Relaxed structures: Ga3Al2P5

Films of Ga3Al2P5 with (11-20) faces were cut to different thicknesses. Each has the bulk's composition, and bare surfaces. Indices refer to the conventional cell of the ordered crystal (R3m). On the cubic axes of the simpler crystal in which Al and Ga aren't told apart, (11-20) is of the type {110}. The in-plane lattice was held at the bulk's, and all atoms relaxed.

Ga3Al2P5 (R3m), relaxed in PBEsol (VASP):
{"group": "R3m", "cell": {"a": 3.855, "c": 47.19}, "sites": [["Al", "3a", 0, 0, 0.1998], ["Al", "3a", 0, 0, 0.6002], ["Ga", "3a", 0, 0, 0.0003], ["Ga", "3a", 0, 0, 0.4], ["Ga", "3a", 0, 0, 0.7997], ["P", "3a", 0, 0, 0.1497], ["P", "3a", 0, 0, 0.3502], ["P", "3a", 0, 0, 0.55], ["P", "3a", 0, 0, 0.7499], ["P", "3a", 0, 0, 0.9503]]}

The (11-20) surface of Ga3Al2P5 (R3m), 3.9 Å film, relaxed in PBEsol (VASP):
20
Lattice="15.8866 0 0 -0.9352 6.6105 0 0 0 14.9273" pbc="T T F"
P 10.443 0.148 6.289
P 3.89 1.481 6.31
P 13.219 2.869 6.287
P 6.704 4.084 6.308
P 0.134 5.499 6.315
Al 12.45 0.878 7.225
Ga 5.942 2.082 7.207
Ga 15.259 3.493 7.193
Al 8.732 4.771 7.233
Ga 2.19 6.094 7.207
Ga 15.727 0.188 7.734
Al 9.2 1.466 7.694
Ga 2.658 2.788 7.72
Al 11.982 4.183 7.703
Ga 5.474 5.387 7.72
P 7.172 0.779 8.62
P 0.601 2.194 8.613
P 9.975 3.454 8.638
P 3.422 4.786 8.617
P 12.751 6.174 8.641

The (11-20) surface of Ga3Al2P5 (R3m), 5.8 Å film, relaxed in PBEsol (VASP):
30
Lattice="15.8866 0 0 -0.9352 6.6105 0 0 0 16.8546" pbc="T T F"
P 10.272 0.341 6.301
P 3.73 1.651 6.293
P 13.085 2.992 6.303
P 6.517 4.299 6.291
P -0.001 5.629 6.296
Ga 5.932 2.125 6.848
Al 12.473 0.818 6.865
Ga 15.285 3.459 6.858
Al 8.724 4.78 6.855
Ga 2.206 6.086 6.854
P 7.137 0.854 8.427
Al 9.507 1.145 8.427
P 0.608 2.175 8.427
Ga 2.971 2.466 8.427
P 9.933 3.498 8.427
Al 12.307 3.793 8.427
P 3.407 4.809 8.427
Ga 5.768 5.123 8.427
P 12.752 6.141 8.427
Ga -0.769 6.446 8.427
Al 12.473 0.818 9.99
Ga 5.932 2.125 10.007
Ga 15.285 3.459 9.996
Al 8.724 4.78 10
Ga 2.206 6.086 10.001
P 10.272 0.341 10.554
P 3.73 1.651 10.562
P 13.085 2.992 10.552
P 6.517 4.299 10.564
P -0.001 5.629 10.559

The (11-20) surface of Ga3Al2P5 (R3m), 7.7 Å film, relaxed in PBEsol (VASP):
40
Lattice="15.8866 0 0 -0.9352 6.6105 0 0 0 18.782" pbc="T T F"
P 10.274 0.333 6.273
P 3.727 1.657 6.284
P 13.088 2.987 6.277
P 6.514 4.297 6.284
P -0.007 5.63 6.293
Al 12.428 0.864 6.971
Ga 5.892 2.164 6.952
Ga 15.247 3.497 6.956
Al 8.68 4.824 6.969
Ga 2.162 6.136 6.957
Al 9.445 1.211 8.295
Ga 2.901 2.547 8.314
Al 12.254 3.861 8.302
Ga 5.696 5.188 8.315
Ga -0.834 6.515 8.324
P 7.098 0.894 8.475
P 0.565 2.22 8.472
P 9.902 3.537 8.482
P 3.36 4.862 8.479
P 12.711 6.185 8.483
P 10.369 0.232 10.3
P 3.828 1.556 10.303
P 13.178 2.88 10.299
P 6.63 4.2 10.307
P 0.097 5.526 10.31
Al 12.721 0.556 10.48
Ga 6.164 1.883 10.467
Ga -0.367 3.21 10.458
Al 8.977 4.517 10.487
Ga 2.433 5.852 10.468
Ga 15.714 0.191 11.826
Al 9.147 1.519 11.813
Ga 2.629 2.831 11.825
Al 11.961 4.169 11.811
Ga 5.424 5.469 11.83
P 6.982 0.992 12.498
P 0.461 2.325 12.489
P 9.806 3.639 12.509
P 3.259 4.962 12.498
P 12.621 6.293 12.505
